Cubic As2Sn2O7 from first principles

This crystal was built from Bi2Sn2O7 (Fd-3m) by replacing Bi by As.

We optimised the atoms and lattice with plane-wave r2SCAN in our DFT code, keeping the symmetry. We then ran the hybrid B3LYP (our DFT code) on the result. For comparison we relaxed it with PBEsol (our DFT code) and the machine-learned potential MACE-MPA-0.

Computing times, on virtual CPUs of a shared Intel Xeon (Granite Rapids) server
Method | k-points | One run
r2SCAN (our DFT code) | 4×4×4 | 76 s on 1 CPU
r2SCAN (VASP) | 4×4×4 | not given
PBEsol (our DFT code) | 4×4×4 | 36 s on 1 CPU
r2SCAN+D3(BJ)-ATM (our DFT code) | 4×4×4 | 39 s on 1 CPU
B3LYP (our DFT code) | 2×2×2 | 82 s on 1 CPU
MACE-MPA-0 | n/a | under 1 s on 1 CPU
One run is the wall time to compute the 22-atom cell from scratch, at fixed geometry with those k-points, plus any analysis of its bands, orbitals and charges, which differs between methods.

A machine-learned potential finds that this structure, once disturbed, distorts and gains at least 265 meV per atom.

Cubic, Fd-3m (No. 227, origin choice 1), with a = 10.245 Å
O 8b (0, 0, 1/2), 48f (0, 0, 0.2153)
Sn 16c (0.1250, 0.1250, 0.1250)
As 16d (0.1250, 0.1250, 0.6250)

Sn has 6 O at 2.03 Å; As has 8 O at 2.22 to 2.44 Å.

Property | r2SCAN | B3LYP | PBEsol | MACE-MPA-0
Band gap (eV) | 2.68 | 3.96 | 2.30 | n/a
Formation energy (eV/atom) | −1.148 | n/a | −1.171 | −1.259
Volume per atom (Å³) | 12.22 | n/a | 12.16 | 12.64
Bulk modulus (GPa) | n/a | n/a | 170 | 153
Harmonic-mean hole mass (m_e) | 2.98 | n/a | 2.94 | n/a
Shear modulus (GPa) | n/a | n/a | 76 | 73
Debye temperature from elasticity (K) | n/a | n/a | 506 | 499
Highest TO phonon at Γ (cm⁻¹) | n/a | n/a | 742 | 732

In r2SCAN the gap is nearly direct; the valence edge is mainly O p; the conduction edge is mainly As p and O s.

At 0 K, PBEsol finds it unstable, with imaginary vibration at the zone centre (down to 298i cm⁻¹).